Relaxed structures: MnFe8Pt3

One point defect at a time was put into MnFe8Pt3: Pt vacancy (next to 10 Fe and 2 Mn); Fe-on-Pt antisite (next to 10 Fe and 2 Mn). The perfect cell has 24 atoms. Its lattice was held, and the atoms relaxed.

MnFe8Pt3 (Cmmm), spin-polarized, not the ground state, relaxed in PBEsol:
{"group": "Cmmm", "cell": {"a": 5.137, "b": 15.439, "c": 3.778}, "sites": [["Fe", "4f", 0.25, 0.25, 0.5], ["Fe", "4i", 0, 0.167, 0], ["Fe", "8q", 0.2455, 0.0855, 0.5], ["Mn", "2b", 0, 0.5, 0], ["Pt", "2a", 0, 0, 0], ["Pt", "4i", 0, 0.3329, 0]]}

A neutral Pt vacancy (next to 10 Fe and 2 Mn) in MnFe8Pt3 (Cmmm), 24-atom cell, spin-polarized, not the ground state, relaxed in PBEsol:
{"group": "C2/m", "cell": {"a": 10.274, "b": 7.557, "c": 8.136, "beta": 108.41}, "sites": [["Fe", "4f", 0.25, 0.25, 0.5], ["Fe", "4h", 0, 0.2508, 0.5], ["Fe", "4i", 0.0795, 0, 0.3206], ["Fe", "4i", 0.0836, 0.5, 0.3352], ["Fe", "8j", 0.0792, 0.2492, 0.833], ["Fe", "8j", 0.1625, 0.2494, 0.1667], ["Mn", "4i", 0.2415, 0, 0.9969], ["Pt", "2b", 0, 0.5, 0], ["Pt", "4i", 0.1649, 0, 0.6648], ["Pt", "4i", 0.1698, 0.5, 0.6707]]}

A neutral Fe-on-Pt antisite (next to 10 Fe and 2 Mn) in MnFe8Pt3 (Cmmm), 24-atom cell, spin-polarized, not the ground state, relaxed in PBEsol:
{"group": "C2/m", "cell": {"a": 10.274, "b": 7.557, "c": 8.136, "beta": 108.41}, "sites": [["Fe", "2a", 0, 0, 0], ["Fe", "4f", 0.25, 0.25, 0.5], ["Fe", "4h", 0, 0.248, 0.5], ["Fe", "4i", 0.0813, 0, 0.3245], ["Fe", "4i", 0.0833, 0.5, 0.3337], ["Fe", "8j", 0.0807, 0.247, 0.8343], ["Fe", "8j", 0.1638, 0.2473, 0.1657], ["Mn", "4i", 0.2473, 0, 0.9985], ["Pt", "2b", 0, 0.5, 0], ["Pt", "4i", 0.166, 0.5, 0.6671], ["Pt", "4i", 0.1667, 0, 0.6643]]}
